Computed properties of HfPd9Si2 (P4/mmm)

This crystal was derived from HfPd9Sn2 (P4/mmm) by replacing Sn by Si.

Method
We optimised the atoms and lattice with plane-wave r2SCAN in our DFT code, keeping the symmetry. For comparison we relaxed it with the hybrid HISS (our DFT code), PBEsol (our DFT code) and the machine-learned potential PET-MAD-S 1.6.

Computing times, on virtual CPUs of a shared AMD EPYC server
Method | k-points | One run
r2SCAN (our DFT code) | 8×8×3 | 62 s on 1 CPU
PBEsol (our DFT code) | 8×8×3 | 33 s on 1 CPU
SCAN (VASP) | 8×8×3 | not given
HISS (our DFT code) | 8×8×3 | 45 s on 8 CPUs
PET-MAD-S 1.6 | n/a | under 1 s on 1 CPU
PBEsol+DMFT (w2dynamics) | 10×10×4 | not given
One run is the wall time to compute the 12-atom cell from scratch, at fixed geometry with those k-points, plus any analysis of its bands, orbitals and charges, which differs between methods. DMFT's k-points and times are for primitive cells, which can have fewer atoms, and one run covers its bands and all the iterations of its loop.

A machine-learned potential finds that this structure, once disturbed, distorts and gains at least 62 meV per atom. HISS tends to make a metal's bands too wide and its moments too large, so a GGA is often nearer to measurement. HISS is a doubly range-separated hybrid on PBE, with exact exchange only at middle range. The density of states is a broadened average over interpolated bands, and can be 20% or more from the value at the Fermi level itself.

Properties
Formation energy (eV/atom): r2SCAN gives −0.553, PBEsol gives −0.609, PET-MAD-S 1.6 gives −0.567
Volume per atom (Å³): r2SCAN gives 14.73, HISS gives 14.62, PBEsol gives 14.45, PET-MAD-S 1.6 gives 14.73
Bulk modulus (GPa): r2SCAN gives 192, PBEsol gives 206, PET-MAD-S 1.6 gives 172
Density of states within 0.4 eV of E_F (states/eV per atom): r2SCAN gives 0.32, HISS gives 0.18, PBEsol gives 0.38
Shear modulus (GPa): r2SCAN gives 74, PBEsol gives 79, PET-MAD-S 1.6 gives 67
Debye temperature from elasticity (K): r2SCAN gives 351, PBEsol gives 361, PET-MAD-S 1.6 gives 333

It has no band gap in r2SCAN. It has none in HISS either. Dynamical mean-field theory (PBEsol+DMFT in w2dynamics; U = 5.1 eV and J = 0.7 eV on Pd d) describes the paramagnet at 600 K. Such results depend on U and J. The paramagnet is a Fermi liquid. It has a mass enhancement of 1.0 and no large unscreened d moment.

Stability
At 0 K, PBEsol finds a vibration that is very soft or unstable.

Structure
data_HfPd9Si2
_symmetry_space_group_name_H-M 'P4/mmm'
_symmetry_Int_Tables_number 123
_cell_length_a 3.903
_cell_length_b 3.903
_cell_length_c 11.602
_cell_angle_alpha 90
_cell_angle_beta 90
_cell_angle_gamma 90
loop_
_atom_site_label
_atom_site_fract_x
_atom_site_fract_y
_atom_site_fract_z
Pd1 0.5 0.5 0
Pd2 0 0.5 0.5
Pd3 0.5 0.5 0.3376
Pd4 0 0.5 0.1742
Si1 0 0 0.3394
Hf1 0 0 0